Relaxed structures: Ti2Pt2GeSi

Films of Ti2Pt2GeSi with (11-20) faces were cut to different thicknesses. Each has the bulk's composition, and bare surfaces. Indices refer to the conventional cell of the ordered crystal (R3m). On the cubic axes of the simpler crystal in which Si and Ge aren't told apart, (11-20) is of the type {110}. The in-plane lattice was held at the bulk's, and all atoms relaxed.

The (11-20) surface of Ti2Pt2GeSi (R3m), 4.2 Å film, relaxed in r2SCAN:
12
Lattice="7.2393 0 0 -2.4082 6.8192 0 0 0 15.0781" pbc="T T F"
Ge 1.154 1.788 6.378
Pt -1.25 5.977 6.508
Pt 3.647 2.555 6.622
Ti -1.159 3.4 6.624
Si 3.684 5.035 6.603
Ti 1.18 6.817 6.581
Si 4.888 1.625 8.475
Ti 2.384 3.408 8.497
Pt 2.443 5.964 8.456
Ti -2.363 6.81 8.454
Pt -0.046 2.568 8.57
Ge -0.05 5.197 8.7

The (11-20) surface of Ti2Pt2GeSi (R3m), 6.2 Å film, relaxed in r2SCAN:
18
Lattice="7.2393 0 0 -2.4082 6.8192 0 0 0 17.1562" pbc="T T F"
Ge 1.176 1.741 6.367
Ti 3.569 0.041 6.51
Ti -1.157 3.369 6.47
Pt -1.224 5.961 6.599
Pt 3.656 2.546 6.663
Si 3.782 4.992 6.68
Ti 7.19 0.066 8.578
Si 4.829 1.705 8.578
Pt -0.108 2.585 8.578
Ti 2.309 3.445 8.578
Ge 0.014 5.124 8.578
Pt 2.398 6.035 8.578
Pt 3.656 2.546 10.493
Si 3.782 4.992 10.476
Ti 3.569 0.041 10.646
Pt -1.224 5.961 10.557
Ti -1.157 3.369 10.686
Ge 1.176 1.741 10.79

The (11-20) surface of Ti2Pt2GeSi (R3m), 8.3 Å film, relaxed in r2SCAN:
24
Lattice="7.2393 0 0 -2.4082 6.8192 0 0 0 19.2343" pbc="T T F"
Ge 1.188 1.73 6.389
Ti 3.588 0.033 6.511
Ti -1.139 3.357 6.476
Pt -1.209 5.951 6.583
Pt 3.665 2.548 6.659
Si 3.785 4.99 6.677
Ti 7.194 0.041 8.549
Si 4.821 1.71 8.585
Pt -0.083 2.571 8.586
Ti 2.353 3.442 8.579
Ge -0.001 5.119 8.578
Pt 2.408 6.013 8.568
Si 3.617 5.12 10.65
Pt -1.287 5.981 10.649
Ti 3.558 0.032 10.656
Ge 1.203 1.71 10.656
Pt 3.612 2.603 10.666
Ti 5.99 3.45 10.685
Si 4.99 1.581 12.557
Pt 2.461 5.958 12.576
Pt -0.005 2.541 12.651
Ti 2.384 3.443 12.723
Ge -0.016 5.14 12.845
Ti -2.343 6.767 12.759

The (11-20) surface of Ti2Pt2GeSi (R3m), 10.4 Å film, relaxed in r2SCAN:
30
Lattice="7.2393 0 0 -2.4082 6.8192 0 0 0 21.3124" pbc="T T F"
Ge 1.196 1.722 6.388
Ti 3.598 0.024 6.503
Ti -1.133 3.353 6.462
Pt 3.673 2.543 6.649
Pt -1.201 5.944 6.584
Si 3.789 4.989 6.675
Ti 7.205 0.036 8.554
Si 4.822 1.709 8.58
Pt -0.082 2.569 8.572
Ti 2.36 3.435 8.571
Ge 0.006 5.116 8.58
Pt 2.41 6.016 8.573
Ti 3.593 0.03 10.656
Ge 1.19 1.721 10.656
Pt 3.637 2.577 10.656
Ti 5.991 3.429 10.656
Si 3.605 5.126 10.656
Pt -1.256 5.968 10.656
Si 4.822 1.709 12.733
Pt -0.082 2.569 12.741
Ti 2.36 3.435 12.741
Ge 0.006 5.116 12.733
Pt 2.41 6.016 12.739
Ti 7.205 0.036 12.759
Si 3.789 4.989 14.637
Pt 3.673 2.543 14.663
Pt -1.201 5.944 14.728
Ti 3.598 0.024 14.809
Ge 1.196 1.722 14.925
Ti -1.133 3.353 14.851

The (11-20) surface of Ti2Pt2GeSi (R3m), 10.4 Å film, relaxed in PBEsol:
30
Lattice="7.2058 -0.0001 0 -2.3972 6.7879 0 0 0 21.3124" pbc="T T F"
Ge 1.206 1.702 6.417
Ti 3.573 0.029 6.525
Ti -1.137 3.344 6.477
Pt -1.196 5.917 6.594
Pt 3.652 2.533 6.661
Si 3.785 4.959 6.718
Ti 7.172 0.037 8.566
Si 4.796 1.701 8.594
Pt -0.082 2.558 8.574
Ti 2.347 3.42 8.584
Ge 0.004 5.096 8.592
Pt 2.4 5.987 8.58
Ti 3.576 0.028 10.656
Ge 1.183 1.716 10.656
Pt 3.618 2.567 10.656
Ti 5.966 3.413 10.656
Si 3.587 5.102 10.656
Pt -1.252 5.942 10.656
Ti 7.172 0.037 12.747
Si 4.796 1.701 12.718
Pt -0.082 2.558 12.738
Ti 2.347 3.42 12.728
Ge 0.004 5.096 12.72
Pt 2.4 5.987 12.732
Si 3.785 4.959 14.594
Pt 3.652 2.533 14.652
Pt -1.196 5.917 14.718
Ti 3.573 0.029 14.788
Ti -1.137 3.344 14.835
Ge 1.206 1.702 14.896
